Relaxed structures: HfSnO4

In strained HfSnO4, one Hf atom in 4 was replaced by Y, In or Ta. All runs used one cell of 24 atoms, in which the atoms and the lattice normal to the strained plane relaxed.

HfSnO4 (Cmmm), under -0.8% of biaxial strain in the (010) plane ({110} on the underlying tetragonal axes), relaxed in PBEsol (Quantum ESPRESSO):
{"group": "Cmmm", "cell": {"a": 6.72, "b": 6.857, "c": 3.169}, "sites": [["Hf", "2c", 0, 0.5, 0.5], ["O", "4g", 0.1953, 0.5, 0], ["O", "4j", 0, 0.1953, 0.5], ["Sn", "2a", 0, 0, 0]]}

Y substituting for Hf in HfSnO4 (Cmmm), under -0.8% of biaxial strain in the (010) plane ({110} on the underlying tetragonal axes), 1 in 4, relaxed in PBEsol (Quantum ESPRESSO):
{"group": "Immm", "cell": {"a": 6.72, "b": 6.962, "c": 12.676}, "sites": [["Hf", "2b", 0, 0.5, 0.5], ["Hf", "4j", 0, 0.5, 0.2512], ["O", "4g", 0, 0.1868, 0], ["O", "4h", 0, 0.1948, 0.5], ["O", "8l", 0, 0.1966, 0.2486], ["O", "8m", 0.1955, 0.5, 0.3766], ["O", "8m", 0.2032, 0.5, 0.1351], ["Sn", "4i", 0, 0, 0.1247], ["Sn", "4i", 0, 0, 0.3738], ["Y", "2d", 0, 0.5, 0]]}

In substituting for Hf in HfSnO4 (Cmmm), under -0.8% of biaxial strain in the (010) plane ({110} on the underlying tetragonal axes), 1 in 4, relaxed in PBEsol (Quantum ESPRESSO):
{"group": "Immm", "cell": {"a": 6.72, "b": 6.893, "c": 12.676}, "sites": [["Hf", "2b", 0, 0.5, 0.5], ["Hf", "4j", 0, 0.5, 0.2488], ["In", "2d", 0, 0.5, 0], ["O", "4g", 0, 0.1913, 0], ["O", "4h", 0, 0.1962, 0.5], ["O", "8l", 0, 0.1958, 0.2491], ["O", "8m", 0.1949, 0.5, 0.375], ["O", "8m", 0.2016, 0.5, 0.1298], ["Sn", "4i", 0, 0, 0.1245], ["Sn", "4i", 0, 0, 0.3751]]}

Ta substituting for Hf in HfSnO4 (Cmmm), under -0.8% of biaxial strain in the (010) plane ({110} on the underlying tetragonal axes), 1 in 4, relaxed in PBEsol (Quantum ESPRESSO):
{"group": "Immm", "cell": {"a": 6.72, "b": 6.842, "c": 12.676}, "sites": [["Hf", "2b", 0, 0.5, 0.5], ["Hf", "4j", 0, 0.5, 0.2494], ["O", "4g", 0, 0.2036, 0], ["O", "4h", 0, 0.1972, 0.5], ["O", "8l", 0, 0.1965, 0.2499], ["O", "8m", 0.1921, 0.5, 0.1201], ["O", "8m", 0.1954, 0.5, 0.3744], ["Sn", "4i", 0, 0, 0.1259], ["Sn", "4i", 0, 0, 0.376], ["Ta", "2d", 0, 0.5, 0]]}
